Computed properties of InB5N4P2 (P3m1)

This crystal was derived from AlB5N4P2 (P3m1; itself made from BN by substitution) by replacing Al by In.

Method
PBE+D3(BJ): plane-wave DFT (VASP), gave the structure

Computing times, on virtual CPUs of a shared server
Method | k-points | One run
PBE+D3(BJ) (VASP) | 14×14×2 | 3.7 min on 1 CPU
r2SCAN+D3(BJ) (VASP) | 14×14×2 | 26 min on 2 CPUs
One run is the wall time to compute the 12-atom cell from scratch, at fixed geometry with those k-points, plus any analysis of its bands, orbitals and charges, which differs between methods.

A machine-learned potential finds that this structure, once disturbed, distorts and gains at least 459 meV per atom. The density of states is a broadened average over interpolated bands, and can be 20% or more from the value at the Fermi level itself. The formation energy's elemental references include orthorhombic P.

Structure
The crystal is trigonal, P3m1 (No. 156), with a = 2.630 Å, c = 22.848 Å. Its sites are B 1a (0, 0, 0.0625), 1a (0, 0, 0.6395), 1a (0, 0, 0.4353), 1a (0, 0, 0.9169), 1a (0, 0, 0.7114); N 1c (2/3, 1/3, 0.0617), 1b (1/3, 2/3, 0.1961), 1c (2/3, 1/3, 0.4349), 1b (1/3, 2/3, 0.9165); In 1a (0, 0, 0.2738); P 1b (1/3, 2/3, 0.5854), 1c (2/3, 1/3, 0.7661).

Properties
Method | Formation energy (eV/atom) | Volume per atom (Å³) | Density of states within 0.4 eV of E_F (states/eV per atom)
PBE+D3(BJ) | 0.084 | 11.40 | 0.25

It has no band gap in PBE+D3(BJ). The tight-binding model GFN1-xTB has no result, as its cell changes shape by over a third as it relaxes.

Stability
In PBE+D3(BJ) it is unstable against its elements.